Relaxed structures: In4PSb3

In In4PSb3, every In atom was replaced by Al or Ga. Each began in the structure of In4PSb3, and the atoms and the lattice relaxed within its symmetry.

Ga4PSb3 (Pmm2), relaxed in PBEsol (VASP):
{"group": "Pmm2", "cell": {"a": 4.201, "b": 8.416, "c": 5.928}, "sites": [["Ga", "1c", 0.5, 0, 0.487], ["Ga", "1d", 0.5, 0.5, 0.5376], ["Ga", "2g", 0, 0.2712, 0.9863], ["P", "1b", 0, 0.5, 0.7505], ["Sb", "1a", 0, 0, 0.7512], ["Sb", "2h", 0.5, 0.2616, 0.2505]]}

Ga4PSb3 (Pmm2), held on the lattice of In4PSb3, relaxed in PBEsol (VASP):
{"group": "Pmm2", "cell": {"a": 4.502, "b": 9.024, "c": 6.329}, "sites": [["Ga", "1c", 0.5, 0, 0.4892], ["Ga", "1d", 0.5, 0.5, 0.5318], ["Ga", "2g", 0, 0.2728, 0.9879], ["P", "1b", 0, 0.5, 0.7554], ["Sb", "1a", 0, 0, 0.7476], ["Sb", "2h", 0.5, 0.2596, 0.25]]}
